Orthorhombic Ca3Cu2 from first principles

This crystal was derived from Ca3Ag2 (Immm) by replacing Ag by Cu.

We optimised the atoms and lattice with plane-wave PBEsol, keeping the symmetry. For comparison we relaxed it with the hybrid HSE06.

Computing times, on virtual CPUs of a shared AMD EPYC server
Method | k-points | One run
PBEsol | 10×10×10 | 57 s on 1 CPU
r2SCAN | 10×10×10 | 1.9 min on 1 CPU
HSE06 | 8×8×8 | 50 s on 8 CPUs
HISS | 8×8×8 | 52 s on 8 CPUs
One run is the wall time to compute the 5-atom cell from scratch, at fixed geometry with those k-points, plus any analysis of its bands, orbitals and charges, which differs between methods.

The plasma energy is the unscreened one, from the bands' slopes on the Fermi surface, which was sampled on a fine grid of its own, and not on the k-mesh. It is not the plasmon's energy, which is shifted by transitions between bands. Among metals that have been measured, Drude fits to optical data mostly come within 10% of such values for simple and noble metals. They are up to about 40% lower for transition metals and their compounds, and lower still for strongly correlated ones. The mean over directions is a root mean square. The product ρλ of resistivity and mean free path follows from the Fermi surface alone, which was sampled on a fine grid of its own, and not on the k-mesh. It assumes one mean free path λ for all electrons, and gives neither ρ nor λ by itself. The smaller it is, the less resistivity a thin film's or wire's surfaces add. As a guide to real films it is rough: among metals that have been measured, fits to resistivity against thickness match it for some, and are larger for most, at times tenfold. The mean over directions is a harmonic one. HSE06 tends to make a metal's bands too wide and its moments too large, so a GGA is often nearer to measurement.

The crystal is orthorhombic (Immm). Its primitive cell in extended XYZ format, in Å:
5
Lattice="-2.0661 3.2724 4.8055 2.0661 -3.2724 4.8055 2.0661 3.2724 -4.8055" pbc="T T T"
Ca 0 0 0
Ca 2.066 0 2.953
Ca 0 3.272 1.853
Cu 0 1.197 4.806
Cu 2.066 2.075 0

At 0 K, PBEsol finds an imaginary vibration in a supercell of 320 atoms, which may only come from too few k-points, though HSE06 finds no imaginary vibration at the zone centre.

Method | Formation energy (eV/atom) | Volume per atom (Å³) | Drude plasma energy (mean over directions), in eV | Resistivity times mean free path, ρλ (mean over directions), in 10⁻¹⁶ Ω m²
PBEsol | −0.029 | 25.99 | 4.22 | 14.5
HSE06 | −0.040 | 28.36 | n/a | n/a

It has no band gap in PBEsol. It has none in HSE06 or HISS either.